Relaxed structures: Al6P2As3Sb

A uniaxial stress strained Al6P2As3Sb along [001]. Positive strain is tensile. Indices refer to the conventional cell of the ordered crystal (Cm). On the hexagonal axes of the simpler crystal in which P and As aren't told apart, [001] is of the type <0001>. The atoms and the rest of the lattice relaxed, so that the only stress is the imposed one.

Al6P2As3Sb (Cm), relaxed in PBE:
{"group": "Cm", "cell": {"a": 7.005, "b": 12.132, "c": 6.65, "beta": 90.0}, "sites": [["Al", "2a", 0.1864, 0.5, 0.4971], ["Al", "2a", 0.3235, 0, 0.0269], ["Al", "4b", 0.1579, 0.1761, 0.4841], ["Al", "4b", 0.3371, 0.3289, 0.0015], ["As", "2a", 0.1713, 0.5, 0.1238], ["As", "4b", 0.3354, 0.3317, 0.6259], ["P", "4b", 0.1634, 0.1695, 0.1233], ["Sb", "2a", 0.3312, 0, 0.6266]]}

Al6P2As3Sb (Cm), -0.8% uniaxial strain along [001], relaxed in PBE:
{"group": "Cm", "cell": {"a": 7.016, "b": 12.15, "c": 6.597, "beta": 90.0}, "sites": [["Al", "2a", 0.1864, 0.5, 0.4977], ["Al", "2a", 0.3235, 0, 0.0279], ["Al", "4b", 0.1579, 0.1761, 0.4847], ["Al", "4b", 0.3371, 0.3289, 0.0022], ["As", "2a", 0.1712, 0.5, 0.123], ["As", "4b", 0.3354, 0.3318, 0.6254], ["P", "4b", 0.1633, 0.1694, 0.1225], ["Sb", "2a", 0.3313, 0, 0.6259]]}

Al6P2As3Sb (Cm), +0.8% uniaxial strain along [001], relaxed in PBE:
{"group": "Cm", "cell": {"a": 6.994, "b": 12.114, "c": 6.703, "beta": 90.0}, "sites": [["Al", "2a", 0.1863, 0.5, 0.4965], ["Al", "2a", 0.3236, 0, 0.0259], ["Al", "4b", 0.1579, 0.1761, 0.4835], ["Al", "4b", 0.3371, 0.3289, 0.0009], ["As", "2a", 0.1714, 0.5, 0.1246], ["As", "4b", 0.3354, 0.3317, 0.6265], ["P", "4b", 0.1634, 0.1695, 0.124], ["Sb", "2a", 0.3312, 0, 0.6272]]}

Al6P2As3Sb (Cm), +1.6% uniaxial strain along [001], relaxed in PBE:
{"group": "Cm", "cell": {"a": 6.984, "b": 12.097, "c": 6.756, "beta": 90.0}, "sites": [["Al", "2a", 0.1764, 0.5, 0.9749], ["Al", "2a", 0.3137, 0, 0.5041], ["Al", "4b", 0.1628, 0.1711, 0.9996], ["Al", "4b", 0.3422, 0.3239, 0.517], ["As", "2a", 0.3286, 0, 0.8747], ["As", "4b", 0.1646, 0.1683, 0.3731], ["P", "4b", 0.3366, 0.3305, 0.8753], ["Sb", "2a", 0.1689, 0.5, 0.3722]]}

Al6P2As3Sb (Cm), +1.6% uniaxial strain along [001], relaxed in r2SCAN:
{"group": "Cm", "cell": {"a": 6.932, "b": 12.007, "c": 6.712, "beta": 90.0}, "sites": [["Al", "2a", 0.1755, 0.5, 0.9752], ["Al", "2a", 0.3137, 0, 0.5046], ["Al", "4b", 0.1631, 0.1707, 0.0002], ["Al", "4b", 0.3423, 0.3238, 0.5164], ["As", "2a", 0.3283, 0, 0.8745], ["As", "4b", 0.1649, 0.1681, 0.3731], ["P", "4b", 0.3365, 0.3305, 0.8752], ["Sb", "2a", 0.1688, 0.5, 0.372]]}

Al6P2As3Sb (Cm), +1.6% uniaxial strain along [001], other dimensions held, relaxed in PBE:
{"group": "Cm", "cell": {"a": 7.005, "b": 12.132, "c": 6.756, "beta": 90.0}, "sites": [["Al", "2a", 0.1863, 0.5, 0.4962], ["Al", "2a", 0.3236, 0, 0.0252], ["Al", "4b", 0.1579, 0.176, 0.4832], ["Al", "4b", 0.3372, 0.3289, 0.0006], ["As", "2a", 0.1714, 0.5, 0.1252], ["As", "4b", 0.3354, 0.3317, 0.6266], ["P", "4b", 0.1634, 0.1695, 0.1245], ["Sb", "2a", 0.3311, 0, 0.6275]]}
